Relaxed structures: La2InGa

In La2InGa, every La atom was replaced by Y, Nd or Lu. Each began in the structure of La2InGa, and the atoms and the lattice relaxed within its symmetry.

La2InGa (P4/mmm), relaxed in PBEsol (our DFT code):
{"group": "P4/mmm", "cell": {"a": 3.787, "c": 7.669}, "sites": [["Ga", "1d", 0.5, 0.5, 0.5], ["In", "1c", 0.5, 0.5, 0], ["La", "2g", 0, 0, 0.2655]]}

La2InGa (P4/mmm), relaxed in HSE06 (our DFT code):
{"group": "P4/mmm", "cell": {"a": 3.854, "c": 7.753}, "sites": [["Ga", "1d", 0.5, 0.5, 0.5], ["In", "1c", 0.5, 0.5, 0], ["La", "2g", 0, 0, 0.2618]]}

Y2InGa (P4/mmm), relaxed in r2SCAN (VASP):
{"group": "P4/mmm", "cell": {"a": 3.587, "c": 7.658}, "sites": [["Ga", "1d", 0.5, 0.5, 0.5], ["In", "1c", 0.5, 0.5, 0], ["Y", "2g", 0, 0, 0.2653]]}

Y2InGa (P4/mmm), relaxed in HSE06 (our DFT code) (doubtful: it relaxed to a cell whose proportions differ from the given one's by over 8%):
{"group": "P4/mmm", "cell": {"a": 3.435, "c": 8.334}, "sites": [["Ga", "1d", 0.5, 0.5, 0.5], ["In", "1c", 0.5, 0.5, 0], ["Y", "2g", 0, 0, 0.2679]]}

Nd2InGa (P4/mmm), spin-polarized, relaxed in r2SCAN (VASP):
{"group": "P4/mmm", "cell": {"a": 3.795, "c": 7.754}, "sites": [["Ga", "1d", 0.5, 0.5, 0.5], ["In", "1c", 0.5, 0.5, 0], ["Nd", "2g", 0, 0, 0.2698]]}

Lu2InGa (P4/mmm), relaxed in r2SCAN (VASP):
{"group": "P4/mmm", "cell": {"a": 3.369, "c": 8.029}, "sites": [["Ga", "1d", 0.5, 0.5, 0.5], ["In", "1c", 0.5, 0.5, 0], ["Lu", "2g", 0, 0, 0.269]]}

Lu2InGa (P4/mmm), relaxed in HSE06 (our DFT code):
{"group": "P4/mmm", "cell": {"a": 3.368, "c": 8.234}, "sites": [["Ga", "1d", 0.5, 0.5, 0.5], ["In", "1c", 0.5, 0.5, 0], ["Lu", "2g", 0, 0, 0.2694]]}

Nd2InGa (P4/mmm), held on the lattice of La2InGa, spin-polarized, relaxed in PBEsol (our DFT code):
{"group": "P4/mmm", "cell": {"a": 3.787, "c": 7.669}, "sites": [["Ga", "1d", 0.5, 0.5, 0.5], ["In", "1c", 0.5, 0.5, 0], ["Nd", "2g", 0, 0, 0.2696]]}

Nd2InGa (P4/mmm), held on the lattice of La2InGa, spin-polarized, relaxed in r2SCAN (VASP):
{"group": "P4/mmm", "cell": {"a": 3.844, "c": 7.806}, "sites": [["Ga", "1d", 0.5, 0.5, 0.5], ["In", "1c", 0.5, 0.5, 0], ["Nd", "2g", 0, 0, 0.2685]]}
